Relaxed structures: NiCu

In NiCu, every Cu atom was replaced by Mn or Ru. Each began in the structure of NiCu, and the atoms and the lattice relaxed within its symmetry.

NiRu (P4/mmm), relaxed in LDA (VASP):
{"group": "P4/mmm", "cell": {"a": 2.545, "c": 3.601}, "sites": [["Ni", "1d", 0.5, 0.5, 0.5], ["Ru", "1a", 0, 0, 0]]}

NiRu (P4/mmm), held on the lattice of NiCu, spin-polarized, relaxed in LDA (VASP):
{"group": "P4/mmm", "cell": {"a": 2.439, "c": 3.51}, "sites": [["Ni", "1d", 0.5, 0.5, 0.5], ["Ru", "1a", 0, 0, 0]]}
